Relaxed structures: BiNbO4

A uniaxial stress strained BiNbO4 along [100]. Positive strain is tensile. The atoms and the rest of the lattice relaxed, so that the only stress is the imposed one.

BiNbO4 (Cmc21), -2% uniaxial strain along [100], relaxed in HSE06 (VASP):
{"group": "Cmc2_1", "cell": {"a": 3.814, "b": 15.289, "c": 5.728}, "sites": [["Bi", "4a", 0, 0.1949, 0.4922], ["Nb", "4a", 0, 0.4182, 0.5392], ["O", "4a", 0, 0.0937, 0.0924], ["O", "4a", 0, 0.3023, 0.7723], ["O", "4a", 0, 0.3244, 0.3111], ["O", "4a", 0, 0.4872, 0.8453]]}

BiNbO4 (Cmc21), -2% uniaxial strain along [100], relaxed in PBEsol (VASP):
{"group": "Cmc2_1", "cell": {"a": 3.826, "b": 15.138, "c": 5.66}, "sites": [["Bi", "4a", 0, 0.1912, 0.4952], ["Nb", "4a", 0, 0.4186, 0.5399], ["O", "4a", 0, 0.0937, 0.0889], ["O", "4a", 0, 0.3001, 0.7675], ["O", "4a", 0, 0.3273, 0.2988], ["O", "4a", 0, 0.4791, 0.8623]]}

BiNbO4 (Cmc21), -2% uniaxial strain along [100], relaxed in r2SCAN (VASP):
{"group": "Cmc2_1", "cell": {"a": 3.838, "b": 15.208, "c": 5.701}, "sites": [["Bi", "4a", 0, 0.1923, 0.4957], ["Nb", "4a", 0, 0.4186, 0.539], ["O", "4a", 0, 0.0937, 0.0872], ["O", "4a", 0, 0.3006, 0.7698], ["O", "4a", 0, 0.326, 0.3035], ["O", "4a", 0, 0.4811, 0.8575]]}

BiNbO4 (Cmc21), -1% uniaxial strain along [100], relaxed in HSE06 (VASP):
{"group": "Cmc2_1", "cell": {"a": 3.853, "b": 15.214, "c": 5.692}, "sites": [["Bi", "4a", 0, 0.1943, 0.4943], ["Nb", "4a", 0, 0.4179, 0.5407], ["O", "4a", 0, 0.0934, 0.0868], ["O", "4a", 0, 0.3022, 0.7732], ["O", "4a", 0, 0.324, 0.309], ["O", "4a", 0, 0.4857, 0.8486]]}

BiNbO4 (Cmc21), -1% uniaxial strain along [100], relaxed in PBEsol (VASP):
{"group": "Cmc2_1", "cell": {"a": 3.865, "b": 15.083, "c": 5.629}, "sites": [["Bi", "4a", 0, 0.1908, 0.0031], ["Nb", "4a", 0, 0.4182, 0.9588], ["O", "4a", 0, 0.0933, 0.4162], ["O", "4a", 0, 0.3003, 0.7308], ["O", "4a", 0, 0.3265, 0.2021], ["O", "4a", 0, 0.4786, 0.6365]]}

BiNbO4 (Cmc21), -1% uniaxial strain along [100], relaxed in r2SCAN (VASP):
{"group": "Cmc2_1", "cell": {"a": 3.877, "b": 15.147, "c": 5.666}, "sites": [["Bi", "4a", 0, 0.1919, 0.0021], ["Nb", "4a", 0, 0.4182, 0.9597], ["O", "4a", 0, 0.0934, 0.4182], ["O", "4a", 0, 0.3007, 0.7289], ["O", "4a", 0, 0.3253, 0.1978], ["O", "4a", 0, 0.4803, 0.6406]]}

BiNbO4 (Cmc21), +1% uniaxial strain along [100], relaxed in HSE06 (VASP):
{"group": "Cmc2_1", "cell": {"a": 3.931, "b": 15.093, "c": 5.631}, "sites": [["Bi", "4a", 0, 0.1932, 0.0043], ["Nb", "4a", 0, 0.4171, 0.957], ["O", "4a", 0, 0.0932, 0.4201], ["O", "4a", 0, 0.3021, 0.725], ["O", "4a", 0, 0.3232, 0.1939], ["O", "4a", 0, 0.4841, 0.6471]]}

BiNbO4 (Cmc21), +1% uniaxial strain along [100], relaxed in PBEsol (VASP):
{"group": "Cmc2_1", "cell": {"a": 3.943, "b": 14.977, "c": 5.573}, "sites": [["Bi", "4a", 0, 0.1901, 0.0015], ["Nb", "4a", 0, 0.4172, 0.9567], ["O", "4a", 0, 0.0929, 0.4237], ["O", "4a", 0, 0.3005, 0.7277], ["O", "4a", 0, 0.3249, 0.2036], ["O", "4a", 0, 0.4778, 0.6343]]}

BiNbO4 (Cmc21), +1% uniaxial strain along [100], relaxed in r2SCAN (VASP):
{"group": "Cmc2_1", "cell": {"a": 3.955, "b": 15.041, "c": 5.607}, "sites": [["Bi", "4a", 0, 0.191, 0.9999], ["Nb", "4a", 0, 0.4173, 0.9576], ["O", "4a", 0, 0.0929, 0.4257], ["O", "4a", 0, 0.3008, 0.7264], ["O", "4a", 0, 0.324, 0.1999], ["O", "4a", 0, 0.4793, 0.6379]]}

BiNbO4 (Cmc21), +2% uniaxial strain along [100], relaxed in HSE06 (VASP):
{"group": "Cmc2_1", "cell": {"a": 3.97, "b": 15.033, "c": 5.608}, "sites": [["Bi", "4a", 0, 0.1926, 0.006], ["Nb", "4a", 0, 0.4166, 0.9561], ["O", "4a", 0, 0.0933, 0.4209], ["O", "4a", 0, 0.3018, 0.7243], ["O", "4a", 0, 0.323, 0.195], ["O", "4a", 0, 0.4836, 0.645]]}

BiNbO4 (Cmc21), +2% uniaxial strain along [100], relaxed in PBEsol (VASP):
{"group": "Cmc2_1", "cell": {"a": 3.982, "b": 14.929, "c": 5.548}, "sites": [["Bi", "4a", 0, 0.1896, 0.0021], ["Nb", "4a", 0, 0.4167, 0.9559], ["O", "4a", 0, 0.0929, 0.4256], ["O", "4a", 0, 0.3004, 0.7264], ["O", "4a", 0, 0.3243, 0.2043], ["O", "4a", 0, 0.4776, 0.6332]]}

BiNbO4 (Cmc21), +2% uniaxial strain along [100], relaxed in r2SCAN (VASP):
{"group": "Cmc2_1", "cell": {"a": 3.994, "b": 14.991, "c": 5.583}, "sites": [["Bi", "4a", 0, 0.1906, 0.0004], ["Nb", "4a", 0, 0.4168, 0.9569], ["O", "4a", 0, 0.0929, 0.4275], ["O", "4a", 0, 0.3007, 0.7253], ["O", "4a", 0, 0.3234, 0.2007], ["O", "4a", 0, 0.479, 0.6367]]}

BiNbO4 (Cmc21), +2% uniaxial strain along [100], other dimensions held, relaxed in HSE06 (VASP):
{"group": "Cmc2_1", "cell": {"a": 3.97, "b": 15.152, "c": 5.658}, "sites": [["Bi", "4a", 0, 0.194, 0.0102], ["Nb", "4a", 0, 0.4168, 0.9559], ["O", "4a", 0, 0.0934, 0.4166], ["O", "4a", 0, 0.3025, 0.7238], ["O", "4a", 0, 0.3231, 0.191], ["O", "4a", 0, 0.4864, 0.65]]}

BiNbO4 (Cmc21), +2% uniaxial strain along [100], other dimensions held, relaxed in PBEsol (VASP):
{"group": "Cmc2_1", "cell": {"a": 3.982, "b": 15.029, "c": 5.599}, "sites": [["Bi", "4a", 0, 0.1913, 0.0052], ["Nb", "4a", 0, 0.4168, 0.9557], ["O", "4a", 0, 0.0932, 0.4213], ["O", "4a", 0, 0.301, 0.7257], ["O", "4a", 0, 0.3242, 0.2007], ["O", "4a", 0, 0.4804, 0.6388]]}

BiNbO4 (Cmc21), +2% uniaxial strain along [100], other dimensions held, relaxed in r2SCAN (VASP):
{"group": "Cmc2_1", "cell": {"a": 3.994, "b": 15.093, "c": 5.636}, "sites": [["Bi", "4a", 0, 0.1921, 0.0044], ["Nb", "4a", 0, 0.4169, 0.9567], ["O", "4a", 0, 0.0933, 0.4227], ["O", "4a", 0, 0.3013, 0.7245], ["O", "4a", 0, 0.3233, 0.1968], ["O", "4a", 0, 0.4819, 0.6423]]}
